Relaxed structures: CdO

In CdO, every Cd atom was replaced by Mn or Ba. Each began in the structure of CdO, and the atoms and the lattice relaxed within its symmetry.

CdO (P63mc), relaxed in TPSS (VASP):
{"group": "P6_3mc", "cell": {"a": 3.689, "c": 5.706}, "sites": [["Cd", "2b", "1/3", "2/3", 0.9924], ["O", "2b", "1/3", "2/3", 0.3856]]}

CdO (P63mc), relaxed in rev-vdW-DF2 (CP2K):
{"group": "P6_3mc", "cell": {"a": 3.671, "c": 5.796}, "sites": [["Cd", "2b", "1/3", "2/3", 0.9961], ["O", "2b", "1/3", "2/3", 0.3819]]}

MnO (P63mc), spin-polarized, not the ground state, relaxed in r2SCAN (our DFT code):
{"group": "P6_3mc", "cell": {"a": 3.425, "c": 5.326}, "sites": [["Mn", "2b", "1/3", "2/3", 0.9935], ["O", "2b", "1/3", "2/3", 0.3845]]}

MnO (P63mc), spin-polarized, not the ground state, relaxed in PBEsol (our DFT code):
{"group": "P6_3mc", "cell": {"a": 3.393, "c": 5.316}, "sites": [["Mn", "2b", "1/3", "2/3", 0.9946], ["O", "2b", "1/3", "2/3", 0.3834]]}

MnO (P63mc), spin-polarized, not the ground state, relaxed in TPSS (VASP):
{"group": "P6_3mc", "cell": {"a": 3.437, "c": 5.321}, "sites": [["Mn", "2b", "1/3", "2/3", 0.9927], ["O", "2b", "1/3", "2/3", 0.3853]]}

MnO (P63mc), spin-polarized, not the ground state, relaxed in SCAN+rVV10 (VASP):
{"group": "P6_3mc", "cell": {"a": 3.404, "c": 5.353}, "sites": [["Mn", "2b", "1/3", "2/3", 0.9954], ["O", "2b", "1/3", "2/3", 0.3826]]}

MnO (P63mc), spin-polarized, not the ground state, relaxed in HSE06 (our DFT code):
{"group": "P6_3mc", "cell": {"a": 3.434, "c": 5.352}, "sites": [["Mn", "2b", "1/3", "2/3", 0.994], ["O", "2b", "1/3", "2/3", 0.384]]}

MnO (P63mc), spin-polarized, not the ground state, relaxed in HISS (our DFT code):
{"group": "P6_3mc", "cell": {"a": 3.432, "c": 5.336}, "sites": [["Mn", "2b", "1/3", "2/3", 0.9936], ["O", "2b", "1/3", "2/3", 0.3844]]}

BaO (P63/mmc), relaxed in TPSS (VASP):
{"group": "P6_3/mmc", "cell": {"a": 4.544, "c": 5.574}, "sites": [["Ba", "2d", "1/3", "2/3", 0.75], ["O", "2c", "1/3", "2/3", 0.25]]}

BaO (P63/mmc), relaxed in SCAN+rVV10 (VASP):
{"group": "P6_3/mmc", "cell": {"a": 4.514, "c": 5.555}, "sites": [["Ba", "2d", "1/3", "2/3", 0.75], ["O", "2c", "1/3", "2/3", 0.25]]}

BaO (P63/mmc), relaxed in HISS (our DFT code):
{"group": "P6_3/mmc", "cell": {"a": 4.52, "c": 5.545}, "sites": [["Ba", "2d", "1/3", "2/3", 0.75], ["O", "2c", "1/3", "2/3", 0.25]]}

BaO (P63/mmc), relaxed in rev-vdW-DF2 (CP2K):
{"group": "P6_3/mmc", "cell": {"a": 4.596, "c": 5.643}, "sites": [["Ba", "2d", "1/3", "2/3", 0.75], ["O", "2c", "1/3", "2/3", 0.25]]}

MnO (P63mc), held on the lattice of CdO, spin-polarized, relaxed in r2SCAN (our DFT code):
{"group": "P6_3mc", "cell": {"a": 3.652, "c": 5.627}, "sites": [["Mn", "2b", "1/3", "2/3", 0.996], ["O", "2b", "1/3", "2/3", 0.382]]}

MnO (P63mc), held on the lattice of CdO, spin-polarized, relaxed in PBEsol (our DFT code):
{"group": "P6_3mc", "cell": {"a": 3.624, "c": 5.656}, "sites": [["Mn", "2b", "1/3", "2/3", 0.9975], ["O", "2b", "1/3", "2/3", 0.3805]]}

MnO (P63mc), held on the lattice of CdO, spin-polarized, relaxed in TPSS (VASP):
{"group": "P6_3mc", "cell": {"a": 3.689, "c": 5.706}, "sites": [["Mn", "2b", "1/3", "2/3", 0.9972], ["O", "2b", "1/3", "2/3", 0.3808]]}

MnO (P63mc), held on the lattice of CdO, spin-polarized, relaxed in SCAN+rVV10 (VASP):
{"group": "P6_3mc", "cell": {"a": 3.626, "c": 5.707}, "sites": [["Mn", "2b", "1/3", "2/3", 0.998], ["O", "2b", "1/3", "2/3", 0.38]]}

MnO (P63mc), held on the lattice of CdO, spin-polarized, relaxed in HSE06 (our DFT code):
{"group": "P6_3mc", "cell": {"a": 3.634, "c": 5.704}, "sites": [["Mn", "2b", "1/3", "2/3", 0.9971], ["O", "2b", "1/3", "2/3", 0.3809]]}

MnO (P63mc), held on the lattice of CdO, spin-polarized, relaxed in HISS (our DFT code):
{"group": "P6_3mc", "cell": {"a": 3.612, "c": 5.665}, "sites": [["Mn", "2b", "1/3", "2/3", 0.9967], ["O", "2b", "1/3", "2/3", 0.3813]]}
